TiFePd2 (I4/mmm)

This crystal was modelled from TiFePt2 (I4/mmm) by replacing Pt by Pd.

How was it computed?
Structure relaxed by r2SCAN in our DFT code. Also run on that structure: PBEsol+SOC (VASP). Relaxed separately: the hybrid HSE06 (our DFT code) and PBEsol (our DFT code).

Computing times, on virtual CPUs of a shared AMD EPYC server
Method | k-points | One run
r2SCAN (our DFT code) | 12×12×12 | 74 s on 1 CPU
PBEsol (our DFT code) | 12×12×12 | 42 s on 1 CPU
PBEsol+SOC (VASP) | 12×12×12 | not given
r2SCAN-L (VASP) | 12×12×12 | not given
r2SCAN (our DFT code, second run) | 12×12×12 | 46 s on 1 CPU
HSE06 (our DFT code) | 10×10×10 | 57 s on 12 CPUs
RPA@PBEsol (VASP) | n/a | not given
PBEsol+DMFT (w2dynamics) | 16×16×16 | not given
One run is the wall time to compute the 4-atom cell from scratch, at fixed geometry with those k-points, plus any analysis of its bands, orbitals and charges, which differs between methods. The RPA's time for a cell covers about twenty starts of its program, on the primitive cell and several k-meshes, which count as one run. DMFT's k-points and times are for primitive cells, which can have fewer atoms, and one run covers its bands and all the iterations of its loop.

r2SCAN tends to overstate a metal's moments. HSE06 tends to make a metal's bands too wide and its moments too large, so a GGA is often nearer to measurement. The density of states is a broadened average over interpolated bands, and can be 20% or more from the value at the Fermi level itself. Bulk TiFePd2 was computed with parallel spins. At its relaxed geometry under PBEsol, one antiparallel start ends about 35 meV per magnetic atom higher, and no other order was tried.

Where are the atoms?
The crystal is tetragonal (I4/mmm). Its primitive cell in fractional coordinates:
a, b, c = 4.712, 4.712, 4.712 Å; α, β, γ = 131.55°, 131.55°, 70.95°
Ti 0 0 0
Fe 0.5 0.5 0
Pd 0.75 0.25 0.5
Pd 0.25 0.75 0.5

What does the calculation predict?
Formation energy (eV/atom): HSE06 gives −0.590, PBEsol gives −0.420
Spin moment per atom (μB): HSE06 gives 0.75, PBEsol gives 0.58, PBEsol+SOC gives 0.59
Volume per atom (Å³): HSE06 gives 14.59, PBEsol gives 13.86
Bulk modulus (GPa): PBEsol gives 191
Density of states at E_F (states/eV per atom): HSE06 gives 0.44, PBEsol gives 0.69, PBEsol+SOC gives 0.74
Shear modulus (GPa): PBEsol gives 89
Debye temperature from elasticity (K): PBEsol gives 425

The force field EAM disagrees on the shear modulus, giving 42 GPa. The machine-learned potential PET-OMat-S disagrees on the bulk modulus, giving 124 GPa. The hybrid HSE12s in our DFT code has no result, as its electronic state failed the program's own checks. Dynamical mean-field theory (PBEsol+DMFT in w2dynamics; U = 6.6 eV and J = 0.82 eV on Fe d; U = 5.1 eV and J = 0.7 eV on Pd d; U = 3.7 eV and J = 0.57 eV on Ti d) describes the paramagnet at 600 K. Such results depend on U and J. The paramagnet is a bad metal, in which d electrons of Fe scatter too strongly to form quasiparticles, so it has no mass enhancement. It has unscreened d moments of up to 2.4 μB.

What is known of its stability?
At 0 K, PBEsol finds no imaginary vibration at the zone centre. The RPA's numerical error is about 5 meV per atom in a crystal with a clear gap and 15 in one without (40 in a magnetic metal), or at times three times that, so it doesn't resolve smaller differences. Its formation energies count from magnetic elements whose own energies can be 0.1 to 0.2 eV per atom off. In RPA@PBEsol (VASP), at the r2SCAN geometry and so with some strain energy, this crystal's formation energy from the elements is −0.470 eV/atom.